Relaxed structures: As2Se3

Biaxial strain was applied to As2Se3 in the (100) plane. Positive strain is tensile. The atoms and the rest of the lattice relaxed, so that the only stress is the imposed one.

As2Se3 (C2/m), +1.5% biaxial strain in the (100) plane, relaxed in PBE+D3(BJ) (VASP):
{"group": "C2/m", "cell": {"a": 13.137, "b": 3.805, "c": 9.417, "beta": 96.72}, "sites": [["As", "4i", 0.1148, 0.5, 0.4401], ["As", "4i", 0.2014, 0, 0.139], ["Se", "4i", 0.0297, 0, 0.2857], ["Se", "4i", 0.1246, 0.5, 0.9667], ["Se", "4i", 0.2201, 0, 0.659]]}

As2Se3 (C2/m), +3% biaxial strain in the (100) plane, relaxed in PBE+D3(BJ) (VASP):
{"group": "C2/m", "cell": {"a": 13.053, "b": 3.861, "c": 9.556, "beta": 97.49}, "sites": [["As", "4i", 0.1151, 0.5, 0.4357], ["As", "4i", 0.2028, 0, 0.1392], ["Se", "4i", 0.03, 0, 0.2835], ["Se", "4i", 0.1246, 0.5, 0.9702], ["Se", "4i", 0.2186, 0, 0.6584]]}

As2Se3 (C2/m), +4.5% biaxial strain in the (100) plane, relaxed in PBE+D3(BJ) (VASP):
{"group": "C2/m", "cell": {"a": 12.977, "b": 3.917, "c": 9.697, "beta": 98.53}, "sites": [["As", "4i", 0.116, 0.5, 0.4303], ["As", "4i", 0.2041, 0, 0.1391], ["Se", "4i", 0.0309, 0, 0.2795], ["Se", "4i", 0.1246, 0.5, 0.9736], ["Se", "4i", 0.2168, 0, 0.6575]]}

As2Se3 (C2/m), +4.5% biaxial strain in the (100) plane, other dimensions held, relaxed in PBE+D3(BJ) (VASP):
{"group": "C2/m", "cell": {"a": 13.249, "b": 3.917, "c": 9.695, "beta": 96.27}, "sites": [["As", "4i", 0.1189, 0.5, 0.4342], ["As", "4i", 0.2052, 0, 0.1401], ["Se", "4i", 0.0354, 0, 0.2885], ["Se", "4i", 0.127, 0.5, 0.9788], ["Se", "4i", 0.2179, 0, 0.6609]]}
